Relaxed structures from a DFT study of Ta on Ti's site in Pb2ZrTiO6 (R3m)

They can include metastable forms and reference structures, such as a clean host or a free molecule. Learned potentials proposed many of the starting structures, and made any amorphous part.

A periodic cell (O36Pb12TaTi5Zr6, charge +1), relaxed in r2SCAN:
60
Lattice="5.7339 -6.621 -4.7477 -2.867 8.2762 -4.7477 5.7339 6.621 4.7477" pbc="T T T"
O 4.212 2.437 -7.622
Ta 2.868 1.657 -6.303
O 5.748 -1.659 -5.301
O 4.306 0.82 -5.299
O 2.865 3.328 -5.306
O 1.432 5.819 -5.296
O 4.305 5.816 -5.292
O 7.167 5.791 -5.303
Pb 5.789 3.349 -4.769
Zr 5.745 0.021 -3.873
Zr 2.871 4.952 -3.886
Zr 8.605 4.97 -3.868
O 4.24 -0.906 -2.859
O 5.729 1.768 -2.861
O 1.333 4.122 -2.855
O 4.401 4.126 -2.854
O 2.863 6.706 -2.851
O 8.605 6.733 -2.882
O 1.51 9.03 -2.857
O 4.215 9.039 -2.855
O 7.252 9.047 -2.872
O 7.225 -0.911 -2.849
O 7.092 4.093 -2.846
Pb 5.748 -3.121 -2.48
Pb 0.156 6.55 -2.461
Pb 5.594 6.542 -2.467
Pb 2.872 1.646 -2.426
Pb 8.626 1.68 -2.44
Ti 2.863 -1.655 -1.498
Ti 8.616 -1.648 -1.496
Ti 0.005 3.305 -1.49
Ti 5.74 3.296 -1.491
Ti 2.872 8.296 -1.497
O 2.842 0.011 -0.578
O 8.614 0.016 -0.573
O 1.427 2.461 -0.564
O 4.3 2.471 -0.56
O 5.711 4.962 -0.557
O 1.448 7.442 -0.551
O 4.29 7.445 -0.557
O 7.164 7.438 -0.551
O 2.863 9.94 -0.557
O 4.304 12.41 -0.556
O 7.171 2.492 -0.549
O 10.044 2.476 -0.548
Pb 5.735 -0.002 -0.037
Pb 8.602 4.923 -0.022
Pb 2.875 4.968 -0.026
Pb 5.689 9.945 -0.019
Zr 8.589 1.647 0.881
Zr 2.886 1.662 0.883
Zr 5.73 6.619 0.871
O 2.871 3.41 1.889
O 8.592 3.405 1.888
O 4.219 5.748 1.904
O 7.241 5.736 1.893
O 5.732 8.372 1.892
O 4.371 10.698 1.897
Pb 5.747 3.344 2.301
Pb 5.747 6.664 4.601

A periodic cell (O78Pb26TaTi12Zr13, charge +1), relaxed in r2SCAN:
130
Lattice="11.4679 -3.3105 4.7477 8.6009 1.6552 -9.4954 2.867 8.2762 9.4954" pbc="T T T"
O 9.944 2.437 -7.636
Ta 8.603 1.657 -6.293
O 7.157 0.824 -5.314
O 10.049 0.826 -5.312
O 12.911 0.815 -5.323
O 15.779 0.83 -5.323
O 8.601 3.324 -5.31
Pb 11.521 3.343 -4.763
Zr 11.483 -0.001 -3.862
Zr 17.193 0.011 -3.877
Zr 8.604 4.981 -3.86
O 12.993 -0.892 -2.87
O 15.683 -0.874 -2.874
O 18.726 -0.878 -2.886
O 5.728 1.759 -2.877
O 11.482 1.756 -2.87
O 17.198 1.757 -2.872
O 7.076 4.1 -2.873
O 10.127 4.092 -2.875
O 12.826 4.092 -2.871
Pb 8.607 1.657 -2.422
Pb 14.334 1.664 -2.432
Pb 11.469 6.626 -2.439
Ti 14.332 -1.644 -1.495
Ti 5.738 3.309 -1.503
Ti 11.466 3.312 -1.498
Ti 17.197 3.312 -1.495
O 2.849 0.009 -0.573
O 8.602 0.009 -0.574
O 14.344 0.005 -0.564
O 4.294 2.486 -0.573
O 7.168 2.481 -0.573
O 10.03 2.485 -0.571
O 12.904 2.488 -0.569
O 15.769 2.481 -0.566
O 18.644 2.496 -0.571
O 11.47 4.97 -0.569
O 17.2 4.972 -0.574
O 10.045 7.459 -0.572
O 12.891 7.458 -0.575
Pb 5.742 -0.001 -0.038
Pb 11.468 0.008 -0.033
Pb 17.155 0.032 -0.018
Pb 8.605 4.966 -0.039
Pb 14.335 4.974 -0.037
Zr 2.883 1.664 0.871
Zr 8.602 1.658 0.885
Zr 14.323 1.668 0.885
Zr 11.469 6.613 0.871
O 11.469 -1.559 1.881
O 4.389 0.779 1.876
O 7.079 0.771 1.873
O 10.119 0.776 1.876
O 12.81 0.784 1.879
O 15.85 0.784 1.876
O 2.871 3.41 1.877
O 8.592 3.417 1.876
O 14.341 3.422 1.878
O 20.074 3.418 1.883
O 9.948 5.743 1.873
O 12.985 5.742 1.875
O 18.727 5.744 1.88
O 7.259 5.771 1.875
O 15.673 5.778 1.875
O 11.471 8.381 1.864
Pb 8.612 -1.65 2.312
Pb 14.339 -1.647 2.306
Pb 5.737 3.311 2.32
Pb 11.469 3.31 2.309
Pb 17.218 3.309 2.311
Pb 8.473 8.202 2.28
Pb 14.469 8.205 2.28
Ti 5.744 0.008 3.248
Ti 11.47 0.004 3.246
Ti 8.603 4.964 3.247
Ti 14.333 4.964 3.247
Ti 20.072 4.967 3.251
O 10.041 -0.844 4.172
O 12.898 -0.838 4.174
O 5.73 1.656 4.183
O 11.466 1.656 4.181
O 17.201 1.654 4.178
O 4.299 4.134 4.183
O 7.163 4.137 4.17
O 10.036 4.146 4.182
O 12.897 4.145 4.181
O 15.771 4.138 4.172
O 18.637 4.14 4.184
O 8.587 6.624 4.173
O 14.347 6.625 4.174
O 20.082 6.626 4.176
Pb 14.329 1.647 4.709
Pb 8.602 1.655 4.712
Pb 5.727 6.625 4.719
Pb 11.471 6.589 4.728
Pb 17.212 6.616 4.713
Zr 5.751 3.323 5.632
Zr 11.468 3.318 5.617
Zr 17.183 3.302 5.614
Zr 8.59 8.274 5.631
O 7.268 2.439 6.623
O 9.969 2.41 6.626
O 12.963 2.404 6.626
O 15.667 2.437 6.622
O 5.736 5.072 6.628
O 11.469 5.067 6.625
O 17.236 5.057 6.626
O 4.377 7.403 6.629
O 7.074 7.403 6.628
O 10.118 7.396 6.619
O 12.819 7.398 6.618
Pb 11.475 0.15 7.031
Pb 8.596 4.982 7.065
Pb 14.342 4.981 7.062
Ti 14.344 1.66 7.999
Ti 5.734 6.627 7.998
Ti 11.472 6.631 7.995
O 12.894 0.839 8.922
O 14.335 3.317 8.917
O 7.166 5.801 8.932
O 10.033 5.801 8.923
O 12.902 5.798 8.921
O 15.765 5.795 8.918
O 18.633 5.787 8.92
Pb 11.483 3.317 9.468
Zr 8.622 4.956 10.363
Zr 14.338 4.971 10.361
O 12.823 4.099 11.378
O 8.573 6.714 11.373
Pb 14.343 4.979 14.093

A periodic cell (O36Pb12TaTi5Zr6, charge +1), relaxed in r2SCAN:
60
Lattice="5.7339 -6.621 -4.7477 -2.867 8.2762 -4.7477 5.7339 6.621 4.7477" pbc="T T T"
O 4.173 2.53 -7.541
Ta 2.863 1.662 -6.306
O 5.63 -1.657 -5.299
O 2.692 3.307 -5.276
O 4.362 5.742 -5.266
O 1.472 5.891 -5.316
O 7.226 5.891 -5.315
O 4.267 0.874 -5.241
Pb 2.915 -1.654 -4.805
Pb 5.778 3.352 -4.79
Zr 5.767 0.03 -3.892
Zr 2.864 4.962 -3.91
Zr 8.597 4.98 -3.885
O 3.011 -3.213 -2.871
O 4.244 -0.856 -2.867
O 5.78 1.772 -2.866
O 1.242 4.236 -2.881
O 7.011 4.186 -2.877
O 2.847 6.715 -2.865
O 8.635 6.738 -2.88
O 1.459 9.022 -2.885
O 7.188 8.991 -2.893
O 7.225 -0.952 -2.842
O 4.3 4.033 -2.841
O 4.169 9.088 -2.838
Pb 5.551 -3.141 -2.527
Pb 8.645 1.738 -2.463
Pb 0.166 6.553 -2.496
Pb 5.635 6.573 -2.465
Pb 2.912 1.673 -2.44
Ti 2.803 -1.637 -1.498
Ti 8.539 -1.648 -1.518
Ti 0.012 3.312 -1.498
Ti 5.731 3.315 -1.502
Ti 2.864 8.305 -1.514
O 2.862 0.021 -0.57
O 8.633 0.006 -0.559
O 1.491 2.582 -0.576
O 7.21 2.563 -0.571
O 5.607 4.967 -0.555
O 1.436 7.398 -0.581
O 7.142 7.376 -0.592
O 2.727 9.942 -0.561
O 4.351 2.425 -0.548
O 10.092 2.41 -0.548
O 4.278 7.494 -0.544
O 4.37 12.349 -0.521
Pb 11.221 -0.03 -0.237
Pb 5.594 0 -0.067
Pb 2.928 4.992 -0.068
Pb 5.693 9.98 -0.044
Zr 2.799 1.66 0.862
Zr 8.518 1.658 0.867
Zr 5.749 6.635 0.869
O 3.037 3.418 1.881
O 7.245 5.696 1.893
O 4.221 5.818 1.907
O 5.818 8.389 1.881
O 4.279 10.598 1.9
Pb 5.562 3.329 2.259

A periodic cell (O36Pb12TaTi5Zr6, charge +1), relaxed in HSE06:
60
Lattice="5.7339 -6.621 -4.7477 -2.867 8.2762 -4.7477 5.7339 6.621 4.7477" pbc="T T T"
O 4.207 2.434 -7.637
Ta 2.87 1.655 -6.284
O 5.746 -1.665 -5.32
O 4.303 0.823 -5.304
O 2.863 3.318 -5.308
O 1.429 5.821 -5.315
O 4.308 5.815 -5.309
O 7.16 5.796 -5.312
Pb 5.785 3.346 -4.742
Zr 5.749 0.021 -3.867
Zr 2.87 4.956 -3.881
Zr 8.607 4.98 -3.857
O 4.24 -0.904 -2.88
O 7.226 -0.911 -2.868
O 5.728 1.763 -2.873
O 1.333 4.12 -2.876
O 4.396 4.123 -2.875
O 7.089 4.09 -2.875
O 2.862 6.705 -2.868
O 8.603 6.735 -2.885
O 1.512 9.035 -2.871
O 4.214 9.041 -2.87
O 7.255 9.045 -2.883
Pb 5.755 -3.12 -2.458
Pb 2.872 1.648 -2.385
Pb 8.628 1.683 -2.404
Pb 5.601 6.542 -2.44
Pb 0.154 6.559 -2.443
Ti 2.864 -1.654 -1.48
Ti 8.617 -1.645 -1.475
Ti 0.007 3.308 -1.477
Ti 5.74 3.301 -1.477
Ti 2.873 8.295 -1.475
O 2.846 0.002 -0.589
O 8.611 0.005 -0.579
O 1.419 2.468 -0.573
O 4.306 2.475 -0.57
O 7.161 2.495 -0.559
O 10.05 2.477 -0.563
O 5.713 4.957 -0.573
O 1.448 7.442 -0.567
O 7.165 7.443 -0.559
O 4.289 7.451 -0.57
O 2.863 9.931 -0.564
O 4.309 12.413 -0.569
Pb 5.736 0.002 -0.004
Pb 8.603 4.921 0.008
Pb 2.878 4.964 0
Pb 5.691 9.951 0.012
Zr 8.593 1.646 0.888
Zr 2.886 1.661 0.891
Zr 5.729 6.613 0.882
O 2.871 3.406 1.875
O 8.591 3.403 1.871
O 4.212 5.745 1.883
O 7.242 5.735 1.874
O 5.731 8.369 1.873
O 4.372 10.695 1.876
Pb 5.752 3.352 2.332
Pb 5.75 6.658 4.634

A periodic cell (O36Pb12TaTi5Zr6, net moment 1 μB), relaxed in HSE06:
60
Lattice="5.7339 -6.621 -4.7477 -2.867 8.2762 -4.7477 5.7339 6.621 4.7477" pbc="T T T"
O 4.204 2.439 -7.652
Ta 2.87 1.655 -6.295
O 5.7 -1.708 -5.291
O 4.298 0.825 -5.306
O 2.863 3.313 -5.313
O 1.426 5.813 -5.32
O 4.31 5.799 -5.303
O 7.159 5.805 -5.296
Pb 5.798 3.37 -4.734
Zr 5.745 0.034 -3.867
Zr 2.867 4.942 -3.898
Zr 8.605 4.983 -3.857
O 4.225 -0.919 -2.873
O 5.713 1.764 -2.875
O 1.328 4.122 -2.872
O 4.394 4.131 -2.863
O 7.1 4.067 -2.874
O 2.854 6.689 -2.89
O 8.616 6.74 -2.887
O 1.449 9.018 -2.913
O 4.268 9.025 -2.914
O 7.263 9.041 -2.896
O 7.206 -0.936 -2.846
Pb 5.773 -3.084 -2.462
Pb 2.865 1.635 -2.409
Pb 8.628 1.719 -2.426
Pb 0.198 6.637 -2.425
Pb 5.561 6.589 -2.418
Ti 2.867 -1.65 -1.487
Ti 8.618 -1.643 -1.479
Ti 0.01 3.328 -1.487
Ti 5.736 3.304 -1.478
Ti 2.871 8.338 -1.532
O 2.831 0.004 -0.604
O 8.613 -0.001 -0.591
O 1.411 2.454 -0.594
O 4.308 2.461 -0.582
O 7.17 2.471 -0.584
O 10.05 2.45 -0.597
O 5.759 4.919 -0.555
O 7.183 7.434 -0.559
O 2.854 9.999 -0.557
O 4.306 12.421 -0.568
O 1.407 7.305 -0.518
O 4.34 7.312 -0.536
Pb 0.032 0.046 -0.114
Pb 5.735 0.04 -0.009
Pb 8.597 4.935 0.017
Pb 2.873 5.113 -0.016
Pb 5.676 9.938 0.014
Zr 2.87 1.716 0.872
Zr 8.612 1.653 0.86
Zr 5.724 6.611 0.876
O 2.866 3.4 1.91
O 8.59 3.395 1.862
O 4.22 5.728 1.904
O 7.256 5.722 1.878
O 5.748 8.363 1.859
O 4.359 10.663 1.868
Pb 5.745 3.362 2.343

A periodic cell (O36Pb12TaTi5Zr6, charge +1), relaxed in DD-RSH-CAM:
60
Lattice="5.7339 -6.621 -4.7477 -2.867 8.2762 -4.7477 5.7339 6.621 4.7477" pbc="T T T"
O 4.208 2.431 -7.641
Ta 2.869 1.656 -6.282
O 5.747 -1.67 -5.33
O 4.303 0.824 -5.316
O 2.865 3.316 -5.315
O 1.425 5.822 -5.326
O 4.309 5.817 -5.321
O 7.161 5.802 -5.321
Pb 5.786 3.347 -4.718
Pb 2.87 8.283 -4.729
Zr 5.749 0.023 -3.864
Zr 2.87 4.954 -3.879
Zr 8.606 4.976 -3.854
O 4.241 -0.903 -2.884
O 7.226 -0.909 -2.873
O 5.73 1.764 -2.877
O 1.333 4.119 -2.881
O 4.397 4.125 -2.879
O 7.087 4.092 -2.879
O 2.86 6.706 -2.877
O 8.604 6.734 -2.889
O 1.513 9.036 -2.875
O 4.213 9.041 -2.874
O 7.257 9.046 -2.889
Pb 5.755 -3.118 -2.436
Pb 2.872 1.648 -2.372
Pb 8.626 1.684 -2.389
Pb 5.6 6.542 -2.417
Pb 0.155 6.557 -2.417
Ti 2.864 -1.653 -1.484
Ti 8.618 -1.643 -1.479
Ti 0.007 3.308 -1.482
Ti 5.739 3.299 -1.48
Ti 2.873 8.296 -1.479
O 2.847 0.001 -0.596
O 8.613 0.003 -0.586
O 1.418 2.467 -0.584
O 4.306 2.476 -0.579
O 7.161 2.494 -0.569
O 10.049 2.477 -0.575
O 5.714 4.954 -0.582
O 1.449 7.442 -0.578
O 4.286 7.446 -0.582
O 7.166 7.441 -0.57
O 2.864 9.927 -0.572
O 4.308 12.418 -0.578
Pb 0.015 0.041 -0.084
Pb 8.604 4.924 0.032
Pb 2.876 4.964 0.023
Pb 5.691 9.945 0.032
Zr 8.592 1.647 0.895
Zr 2.887 1.664 0.898
Zr 5.728 6.616 0.885
O 2.871 3.408 1.87
O 8.59 3.405 1.865
O 4.213 5.744 1.879
O 7.24 5.735 1.871
O 5.729 8.369 1.868
O 4.374 10.697 1.868
Pb 5.749 3.344 2.355

A periodic cell (O36Pb12TaTi5Zr6, net moment 1 μB), relaxed in DD-RSH-CAM:
60
Lattice="5.7339 -6.621 -4.7477 -2.867 8.2762 -4.7477 5.7339 6.621 4.7477" pbc="T T T"
O 4.207 2.437 -7.655
Ta 2.871 1.655 -6.292
O 5.702 -1.711 -5.303
O 4.294 0.825 -5.312
O 2.864 3.311 -5.314
O 1.426 5.813 -5.33
O 4.307 5.801 -5.314
O 7.159 5.807 -5.307
Pb 5.798 3.371 -4.714
Zr 5.748 0.04 -3.869
Zr 2.865 4.946 -3.891
Zr 8.608 4.972 -3.862
O 4.228 -0.918 -2.88
O 7.207 -0.931 -2.854
O 5.714 1.767 -2.88
O 1.325 4.116 -2.88
O 4.397 4.13 -2.875
O 7.1 4.068 -2.882
O 2.852 6.689 -2.892
O 8.618 6.735 -2.893
O 1.454 9.024 -2.921
O 4.263 9.027 -2.922
O 7.264 9.04 -2.898
Pb 5.77 -3.083 -2.444
Pb 2.862 1.637 -2.378
Pb 8.627 1.714 -2.401
Pb 0.193 6.633 -2.401
Pb 5.563 6.584 -2.393
Ti 2.867 -1.646 -1.493
Ti 8.618 -1.641 -1.48
Ti 0.008 3.327 -1.486
Ti 5.737 3.304 -1.478
Ti 2.87 8.333 -1.539
O 2.835 0.003 -0.615
O 8.614 0 -0.599
O 10.044 2.45 -0.605
O 1.411 2.452 -0.599
O 4.31 2.461 -0.589
O 7.171 2.471 -0.594
O 5.761 4.916 -0.564
O 7.186 7.434 -0.568
O 2.858 9.993 -0.569
O 4.307 12.425 -0.579
O 1.4 7.312 -0.531
O 4.343 7.314 -0.546
Pb 0.036 0.044 -0.087
Pb 5.732 0.037 0.017
Pb 8.598 4.932 0.039
Pb 2.869 5.116 -0.001
Pb 5.675 9.938 0.036
Zr 2.871 1.717 0.879
Zr 8.612 1.652 0.87
Zr 5.719 6.618 0.877
O 2.864 3.404 1.902
O 8.589 3.396 1.855
O 4.216 5.728 1.894
O 7.257 5.723 1.868
O 5.746 8.364 1.853
O 4.363 10.665 1.862
Pb 5.746 3.358 2.373
